Magnetic moments of EuYPt (Pnma)

The starting structure is that of CaPdPb (Pnma), with Ca replaced by Eu, Pb replaced by Y, and Pd replaced by Pt.

Method
VASP relaxed the atoms and the lattice in PBE+U, with PBE PAW potentials (Y_sv, Eu, Pt), a 520 eV cutoff, Gaussian smearing of 0.1 eV, U = 6 eV on Eu f and 4×6×3 k-points along the computed cell's own vectors. The spins are collinear and spin–orbit coupling is left out, so no moment has an orbital part. An atom's moment is the part within a sphere round it, so the atoms' moments needn't add up to the cell's. In a test, a search of spin orders like the one below ended with antiparallel spins for three in four known antiferromagnets, and with parallel ones for seven in eight ferromagnets.

Computing times, on virtual CPUs of a shared Intel Xeon server
Method | k-points | Work | Runs | Total CPU time
PBE+U (VASP) | 4×6×3 | 1 cell of 12 atoms, relaxed | 8 | 63 h
A total includes any relaxation, mostly from another method's geometry, and further runs for band edges, spin states, other properties or references, whose cells and meshes can differ.

The PBE+U formation energy is against the pure elements, each relaxed by the same method, and has no fitted corrections. In a test on known compounds, such values lay typically 0.05 eV per atom from measured enthalpies, and over 0.18 in one case of ten. It doesn't show whether the crystal is stable against other compounds.

Results
Property | Method and value
Net spin moment of the 12-atom cell | PBE+U gives 30.25 μB
Formation energy | PBE+U gives −0.814 eV/atom
Volume | PBE+U gives 27.82 Å³ per atom

In PBE+U the state given has parallel spins, and no gap or one of under 0.1 eV. Its spins started with sizes of 7 μB on Eu. The crystal was first relaxed from a start with parallel spins, and two other patterns of signs were then tried at that geometry. The first state is the one given. The nearest other had antiparallel spins that cancel, and lay 9 meV per atom of Eu above it. So small a difference leaves the true order open. The relaxation kept the symmetry of the atoms and their starting spins. Any distortions of under 0.02 Å were then averaged out.

Structure
The crystal is orthorhombic, Pnma (No. 62), with a = 7.925 Å, b = 4.780 Å, c = 8.812 Å. These and the sites are of the conventional cell, and the computed one has 12 atoms.

Element | Site | Position | Spin moment in PBE+U (μB)
Y | 4c | 0.1432, 3/4, 0.0737 | 0.16
Eu | 4c | 0.4730, 1/4, 0.1699 | 6.78
Pt | 4c | 0.2147, 1/4, 0.8939 | 0.00